Fe2PtPb (F-43m)

This crystal was built from Fe2CoGe (F-43m) by replacing Ge by Sn, then replacing Co by Pt, then replacing Sn by Pb.

r2SCAN: meta-GGA DFT (our DFT code), gave the structure
HSE06: hybrid DFT (our DFT code), relaxed for itself
PBEsol: plane-wave DFT (VASP), relaxed for itself

Computing times, on virtual CPUs of a shared AMD EPYC server
Method | k-points | One run
r2SCAN (our DFT code) | 11×11×11 | 55 s on 1 CPU
r2SCAN (VASP) | 11×11×11 | not given
PBEsol (VASP) | 11×11×11 | not given
r2SCAN (our DFT code, second run) | 11×11×11 | 38 s on 1 CPU
TASK (VASP) | 11×11×11 | not given
HSE06 (our DFT code) | 9×9×9 | 48 s on 8 CPUs
HSE12 (our DFT code) | 9×9×9 | 54 s on 8 CPUs
PBEsol+DMFT (w2dynamics) | 16×16×16 | not given
One run is the wall time to compute the 4-atom cell from scratch, at fixed geometry with those k-points, plus any analysis of its bands, orbitals and charges, which differs between methods. DMFT's k-points and times are for primitive cells, which can have fewer atoms, and one run covers its bands and all the iterations of its loop.

A machine-learned potential finds that this structure, once disturbed, distorts and gains at least 97 meV per atom. HSE06 tends to make a metal's bands too wide and its moments too large, so a GGA is often nearer to measurement. The density of states is a broadened average over interpolated bands, and can be 20% or more from the value at the Fermi level itself. Bulk Fe2PtPb was computed with parallel spins. At its relaxed geometry under PBEsol, the lower of two antiparallel starts ends about 65 meV per magnetic atom higher, and no other order was tried.

{"space_group": "F-43m (No. 216)", "abc_angstrom": [6.347, 6.347, 6.347], "angles": [90, 90, 90], "sites": [["Fe", "4a", 0, 0, 0], ["Fe", "4c", 0.25, 0.25, 0.25], ["Pt", "4b", 0, 0, 0.5], ["Pb", "4d", 0.25, 0.25, 0.75]]}

Formation energy (eV/atom): r2SCAN gives 0.189, HSE06 gives 0.025, PBEsol gives 0.286
Spin moment per atom (μB): r2SCAN gives 1.49, HSE06 gives 1.55, PBEsol gives 1.36
Volume per atom (Å³): r2SCAN gives 15.98, HSE06 gives 16.16, PBEsol gives 15.41
Density of states at E_F (states/eV per atom): r2SCAN gives 0.47, HSE06 gives 0.34, PBEsol gives 0.60

It has no band gap in r2SCAN. It has none in HSE06 or HSE12 either. LDA in our DFT code disagrees on the density of states at E_F, giving 0.92 states/eV per atom. Dynamical mean-field theory (PBEsol+DMFT in w2dynamics; U = 6.6 eV and J = 0.82 eV on Fe d) describes the paramagnet at 600 K. Such results depend on U and J. The paramagnet is a bad metal, in which d electrons of Fe scatter too strongly to form quasiparticles, so it has no mass enhancement. It has unscreened d moments of up to 2.7 μB.

At 0 K, r2SCAN finds no imaginary vibration at the zone centre, though LDA in our DFT code finds almost no stiffness against one strain. In r2SCAN it is unstable against its elements.